Relaxed structures: Cs2MgPb

In Cs2MgPb, every Pb atom was replaced by Si or Ge. Each began in the structure of Cs2MgPb, and the atoms and the lattice relaxed within its symmetry.

Cs2MgPb (Cmcm), relaxed in PBEsol (VASP):
{"group": "Cmcm", "cell": {"a": 12.035, "b": 9.008, "c": 6.874}, "sites": [["Cs", "8g", 0.1692, 0.3602, 0.25], ["Mg", "4a", 0, 0, 0], ["Pb", "4c", 0, 0.2507, 0.75]]}

Cs2MgPb (Cmcm), relaxed in SOGGA (VASP):
{"group": "Cmcm", "cell": {"a": 12.002, "b": 8.963, "c": 6.839}, "sites": [["Cs", "8g", 0.1696, 0.3596, 0.25], ["Mg", "4a", 0, 0, 0], ["Pb", "4c", 0, 0.253, 0.75]]}

Cs2MgPb (Cmcm), relaxed in LDA (SIESTA):
{"group": "Cmcm", "cell": {"a": 11.708, "b": 8.858, "c": 6.739}, "sites": [["Cs", "8g", 0.1706, 0.3607, 0.25], ["Mg", "4a", 0, 0, 0], ["Pb", "4c", 0, 0.2573, 0.75]]}

Cs2MgSi (Cmcm), relaxed in SOGGA (VASP):
{"group": "Cmcm", "cell": {"a": 11.49, "b": 8.417, "c": 6.543}, "sites": [["Cs", "8g", 0.1683, 0.364, 0.25], ["Mg", "4a", 0, 0, 0], ["Si", "4c", 0, 0.238, 0.75]]}

Cs2MgSi (Cmcm), relaxed in LDA (SIESTA):
{"group": "Cmcm", "cell": {"a": 11.26, "b": 8.331, "c": 6.467}, "sites": [["Cs", "8g", 0.1694, 0.3643, 0.25], ["Mg", "4a", 0, 0, 0], ["Si", "4c", 0, 0.2414, 0.75]]}

Cs2MgGe (Cmcm), relaxed in PBEsol (VASP):
{"group": "Cmcm", "cell": {"a": 11.596, "b": 8.478, "c": 6.621}, "sites": [["Cs", "8g", 0.1681, 0.3644, 0.25], ["Ge", "4c", 0, 0.2386, 0.75], ["Mg", "4a", 0, 0, 0]]}

Cs2MgGe (Cmcm), relaxed in SOGGA (VASP):
{"group": "Cmcm", "cell": {"a": 11.552, "b": 8.43, "c": 6.585}, "sites": [["Cs", "8g", 0.1684, 0.364, 0.25], ["Ge", "4c", 0, 0.241, 0.75], ["Mg", "4a", 0, 0, 0]]}

Cs2MgGe (Cmcm), relaxed in HSE06 (VASP):
{"group": "Cmcm", "cell": {"a": 11.835, "b": 8.644, "c": 6.768}, "sites": [["Cs", "8g", 0.1676, 0.3634, 0.25], ["Ge", "4c", 0, 0.2309, 0.75], ["Mg", "4a", 0, 0, 0]]}

Cs2MgGe (Cmcm), relaxed in LDA (SIESTA):
{"group": "Cmcm", "cell": {"a": 11.302, "b": 8.341, "c": 6.499}, "sites": [["Cs", "8g", 0.1692, 0.3648, 0.25], ["Ge", "4c", 0, 0.2443, 0.75], ["Mg", "4a", 0, 0, 0]]}

Cs2MgGe (Cmcm), held on the lattice of Cs2MgPb, relaxed in r2SCAN (VASP):
{"group": "Cmcm", "cell": {"a": 12.264, "b": 9.154, "c": 6.981}, "sites": [["Cs", "8g", 0.1672, 0.3587, 0.25], ["Ge", "4c", 0, 0.2171, 0.75], ["Mg", "4a", 0, 0, 0]]}

Cs2MgGe (Cmcm), held on the lattice of Cs2MgPb, relaxed in PBEsol (VASP):
{"group": "Cmcm", "cell": {"a": 12.034, "b": 9.007, "c": 6.874}, "sites": [["Cs", "8g", 0.1679, 0.358, 0.25], ["Ge", "4c", 0, 0.2247, 0.75], ["Mg", "4a", 0, 0, 0]]}

Cs2MgGe (Cmcm), held on the lattice of Cs2MgPb, relaxed in SOGGA (VASP):
{"group": "Cmcm", "cell": {"a": 12.002, "b": 8.963, "c": 6.839}, "sites": [["Cs", "8g", 0.1679, 0.3581, 0.25], ["Ge", "4c", 0, 0.2269, 0.75], ["Mg", "4a", 0, 0, 0]]}

Cs2MgGe (Cmcm), held on the lattice of Cs2MgPb, relaxed in HSE06 (VASP):
{"group": "Cmcm", "cell": {"a": 12.3, "b": 9.159, "c": 7.042}, "sites": [["Cs", "8g", 0.1679, 0.3553, 0.25], ["Ge", "4c", 0, 0.2172, 0.75], ["Mg", "4a", 0, 0, 0]]}

Cs2MgGe (Cmcm), held on the lattice of Cs2MgPb, relaxed in LDA (SIESTA):
{"group": "Cmcm", "cell": {"a": 11.708, "b": 8.857, "c": 6.739}, "sites": [["Cs", "8g", 0.1687, 0.3607, 0.25], ["Ge", "4c", 0, 0.2318, 0.75], ["Mg", "4a", 0, 0, 0]]}
